Orthorhombic TiCoCu from first principles

The starting structure is that of TaCo2 (Fd-3m), with Ta replaced by Ti and half of the Co replaced by Cu in one ordered arrangement.

Structure relaxed by r2SCAN in our DFT code. Also run on that structure: optB88-vdW (VASP). Relaxed separately: PBEsol (our DFT code) and the machine-learned potential PET-OMat-S.

Computing times, on virtual CPUs of a shared Intel Xeon (Granite Rapids) server
Method | k-points | One run
r2SCAN (our DFT code) | 11×11×11 | 3.3 min on 2 CPUs
r2SCAN (VASP) | 11×11×11 | not given
PBEsol (our DFT code) | 11×11×11 | 2.3 min on 2 CPUs
optB88-vdW (VASP) | 11×11×11 | not given
r2SCAN+rVV10 (our DFT code) | 11×11×11 | 3.9 min on 1 CPU
PET-OMat-S | n/a | under 1 s on 1 CPU
One run is the wall time to compute the 6-atom cell from scratch, at fixed geometry with those k-points, plus any analysis of its bands, orbitals and charges, which differs between methods.

A machine-learned potential finds that this structure, once disturbed, distorts and gains at least 26 meV per atom. The properties listed below are for a state with no moment on Co. The density of states is a broadened average over interpolated bands, and can be 20% or more from the value at the Fermi level itself.

data_TiCoCu
_symmetry_space_group_name_H-M 'Imma'
_symmetry_Int_Tables_number 74
_cell_length_a 4.648
_cell_length_b 4.82
_cell_length_c 6.693
_cell_angle_alpha 90
_cell_angle_beta 90
_cell_angle_gamma 90
loop_
_atom_site_label
_atom_site_fract_x
_atom_site_fract_y
_atom_site_fract_z
Ti1 0 0.25 0.128
Co1 0 0 0.5
Cu1 0.25 0.25 0.75

At 0 K, PET-OMat-S finds it unstable, with imaginary vibration at the zone centre (down to 78i cm⁻¹).

Property | r2SCAN | PBEsol | PET-OMat-S | optB88-vdW
Formation energy (eV/atom) | −0.060 | −0.162 | −0.130 | n/a
Volume per atom (Å³) | 12.49 | 12.32 | 12.86 | n/a
Bulk modulus (GPa) | n/a | n/a | 156 | n/a
Density of states at E_F (states/eV per atom) | 0.87 | 1.02 | n/a | 1.11

It has no band gap in r2SCAN, and the states at the Fermi level are mainly Ti d and Co d.